Relaxed structures: CsMnP

Films of CsMnP with (100) faces were cut to different thicknesses. Each has the bulk's composition, and bare surfaces. The in-plane lattice was held at the bulk's, and all atoms relaxed.

CsMnP (P4/nmm), spin-polarized, relaxed in PBEsol (GPAW):
{"group": "P4/nmm", "origin": 2, "cell": {"a": 3.809, "c": 12.1}, "sites": [["Cs", "2c", 0.25, 0.25, 0.7233], ["Mn", "2a", 0.25, 0.75, 0], ["P", "2c", 0.25, 0.25, 0.1007]]}

The (100) surface of CsMnP (P4/nmm), 3.8 Å film, spin-polarized, relaxed in PBEsol (GPAW):
6
Lattice="3.8087 0 0 0 12.1008 0 0 0 14.9035" pbc="T T F"
P 1.904 11.016 6.27
Mn 0 12.065 6.624
Cs 1.904 3.339 6.985
Cs 0 8.762 7.919
Mn 1.904 0.035 8.28
P 0 1.084 8.633

The (100) surface of CsMnP (P4/nmm), 5.7 Å film, spin-polarized, relaxed in PBEsol (GPAW):
9
Lattice="3.8087 0 0 0 12.1008 0 0 0 16.8071" pbc="T T F"
Cs 1.904 2.82 5.844
P 1.904 11.059 6.502
Mn 0 12.096 6.823
Mn 1.904 0.229 8.404
P 0 1.608 8.404
Cs 0 8.855 8.404
Mn 0 12.096 9.984
P 1.904 11.059 10.305
Cs 1.904 2.82 10.963

The (100) surface of CsMnP (P4/nmm), 7.6 Å film, spin-polarized, relaxed in PBEsol (GPAW):
12
Lattice="3.8087 0 0 0 12.1008 0 0 0 18.7106" pbc="T T F"
P 1.904 11.55 6.384
Cs 1.904 3.301 6.493
Mn 0 0.405 6.873
Cs 0 8.953 7.52
Mn 1.904 0.239 8.541
P 0 1.539 8.815
P 1.904 10.562 9.896
Mn 0 11.862 10.17
Cs 1.904 3.148 11.19
Mn 1.904 11.696 11.837
Cs 0 8.8 12.217
P 0 0.551 12.326

The (100) surface of CsMnP (P4/nmm), 9.5 Å film, spin-polarized, relaxed in PBEsol (GPAW):
15
Lattice="3.8087 0 0 0 12.1008 0 0 0 20.6141" pbc="T T F"
Cs 1.904 2.651 5.879
P 1.904 11.058 6.572
Mn 0 12.057 6.896
Cs 0 8.777 8.204
Mn 1.904 0.154 8.552
P 0 1.45 8.56
Mn 0 0.036 10.307
Cs 1.904 3.658 10.307
P 1.904 10.852 10.307
Mn 1.904 0.154 12.062
P 0 1.45 12.055
Cs 0 8.777 12.41
Mn 0 12.057 13.718
P 1.904 11.058 14.042
Cs 1.904 2.651 14.735
